Relaxed structures: Hf2TaS3Se3

One point defect at a time was put into Hf2TaS3Se3: Se vacancy (site 3 of 3); S-on-Hf antisite (site 1 of 2). The perfect cell has 36 atoms. Its lattice was held, and the atoms relaxed.

Hf2TaS3Se3 (P3m1), relaxed in r2SCAN+D3(BJ):
{"group": "P3m1", "cell": {"a": 3.604, "c": 18.159}, "sites": [["Hf", "1a", 0, 0, 0.6589], ["Hf", "1a", 0, 0, 0.9949], ["S", "1b", "1/3", "2/3", 0.4187], ["S", "1c", "2/3", "1/3", 0.5804], ["S", "1c", "2/3", "1/3", 0.9165], ["Se", "1b", "1/3", "2/3", 0.0852], ["Se", "1b", "1/3", "2/3", 0.7491], ["Se", "1c", "2/3", "1/3", 0.2541], ["Ta", "1a", 0, 0, 0.3421]]}

Hf2TaS3Se3 (P3m1), relaxed in rVV10:
{"group": "P3m1", "cell": {"a": 3.649, "c": 18.151}, "sites": [["Hf", "1a", 0, 0, 0.6586], ["Hf", "1a", 0, 0, 0.9943], ["S", "1b", "1/3", "2/3", 0.4202], ["S", "1c", "2/3", "1/3", 0.5793], ["S", "1c", "2/3", "1/3", 0.9151], ["Se", "1b", "1/3", "2/3", 0.0866], ["Se", "1b", "1/3", "2/3", 0.7507], ["Se", "1c", "2/3", "1/3", 0.2526], ["Ta", "1a", 0, 0, 0.3426]]}

A neutral Se vacancy (site 3 of 3) in Hf2TaS3Se3 (P3m1), 36-atom cell, relaxed in r2SCAN+D3(BJ):
{"group": "P3m1", "cell": {"a": 7.209, "c": 18.159}, "sites": [["Hf", "1b", "1/3", "2/3", 0.6599], ["Hf", "1b", "1/3", "2/3", 0.9938], ["Hf", "3d", 0.3289, 0.1644, 0.6579], ["Hf", "3d", 0.3333, 0.1666, 0.9947], ["S", "1a", 0, 0, 0.4188], ["S", "1c", "2/3", "1/3", 0.5818], ["S", "1c", "2/3", "1/3", 0.9163], ["S", "3d", 0.1661, 0.3322, 0.9158], ["S", "3d", 0.1682, 0.3364, 0.581], ["S", "3d", 0.5, 0.0001, 0.4189], ["Se", "1a", 0, 0, 0.0851], ["Se", "1c", "2/3", "1/3", 0.2542], ["Se", "3d", 0.0008, 0.5004, 0.0846], ["Se", "3d", 0.1667, 0.3335, 0.2543], ["Se", "3d", 0.5014, 0.0029, 0.7496], ["Ta", "1b", "1/3", "2/3", 0.3423], ["Ta", "3d", 0.3333, 0.1667, 0.3422]]}

A neutral Se vacancy (site 3 of 3) in Hf2TaS3Se3 (P3m1), 36-atom cell, relaxed in rVV10:
{"group": "P3m1", "cell": {"a": 7.297, "c": 18.151}, "sites": [["Hf", "1b", "1/3", "2/3", 0.6603], ["Hf", "1b", "1/3", "2/3", 0.9928], ["Hf", "3d", 0.3315, 0.1657, 0.6575], ["Hf", "3d", 0.3332, 0.1666, 0.9938], ["S", "1a", 0, 0, 0.4206], ["S", "1c", "2/3", "1/3", 0.5811], ["S", "1c", "2/3", "1/3", 0.9146], ["S", "3d", 0.1661, 0.3321, 0.9141], ["S", "3d", 0.1674, 0.3347, 0.5802], ["S", "3d", 0.5001, 0.0001, 0.4207], ["Se", "1a", 0, 0, 0.0862], ["Se", "1c", "2/3", "1/3", 0.2529], ["Se", "3d", 0.0008, 0.5004, 0.0857], ["Se", "3d", 0.1668, 0.3336, 0.2529], ["Se", "3d", 0.5013, 0.0026, 0.7514], ["Ta", "1b", "1/3", "2/3", 0.3431], ["Ta", "3d", 0.333, 0.1665, 0.3429]]}

A neutral S-on-Hf antisite (site 1 of 2) in Hf2TaS3Se3 (P3m1), 36-atom cell, relaxed in r2SCAN+D3(BJ):
{"group": "P3m1", "cell": {"a": 7.209, "c": 18.159}, "sites": [["Hf", "1a", 0, 0, 0.6584], ["Hf", "3d", 0.5, 0, 0.6587], ["Hf", "3d", 0.506, 0.0121, 0.9845], ["S", "1a", 0, 0, 0.0327], ["S", "1b", "1/3", "2/3", 0.58], ["S", "1b", "1/3", "2/3", 0.9138], ["S", "1c", "2/3", "1/3", 0.4187], ["S", "3d", 0.1667, 0.3335, 0.4187], ["S", "3d", 0.3255, 0.1628, 0.9167], ["S", "3d", 0.3335, 0.1668, 0.5799], ["Se", "1b", "1/3", "2/3", 0.2535], ["Se", "1c", "2/3", "1/3", 0.0803], ["Se", "1c", "2/3", "1/3", 0.7489], ["Se", "3d", 0.1665, 0.333, 0.7486], ["Se", "3d", 0.1677, 0.3354, 0.0868], ["Se", "3d", 0.3336, 0.1668, 0.2544], ["Ta", "1a", 0, 0, 0.3424], ["Ta", "3d", 0.0001, 0.5, 0.3421]]}

A neutral S-on-Hf antisite (site 1 of 2) in Hf2TaS3Se3 (P3m1), 36-atom cell, relaxed in rVV10:
{"group": "P3m1", "cell": {"a": 7.297, "c": 18.151}, "sites": [["Hf", "1a", 0, 0, 0.6578], ["Hf", "3d", 0.5, 0, 0.6581], ["Hf", "3d", 0.5061, 0.0122, 0.9835], ["S", "1a", 0, 0, 0.0365], ["S", "1b", "1/3", "2/3", 0.5786], ["S", "1b", "1/3", "2/3", 0.9121], ["S", "1c", "2/3", "1/3", 0.4201], ["S", "3d", 0.1667, 0.3333, 0.42], ["S", "3d", 0.3259, 0.163, 0.915], ["S", "3d", 0.3336, 0.1668, 0.5785], ["Se", "1b", "1/3", "2/3", 0.2521], ["Se", "1c", "2/3", "1/3", 0.0814], ["Se", "1c", "2/3", "1/3", 0.7503], ["Se", "3d", 0.1664, 0.3329, 0.7498], ["Se", "3d", 0.1716, 0.3432, 0.0892], ["Se", "3d", 0.3338, 0.1669, 0.2526], ["Ta", "1a", 0, 0, 0.3427], ["Ta", "3d", 0.5001, 0.0001, 0.3425]]}
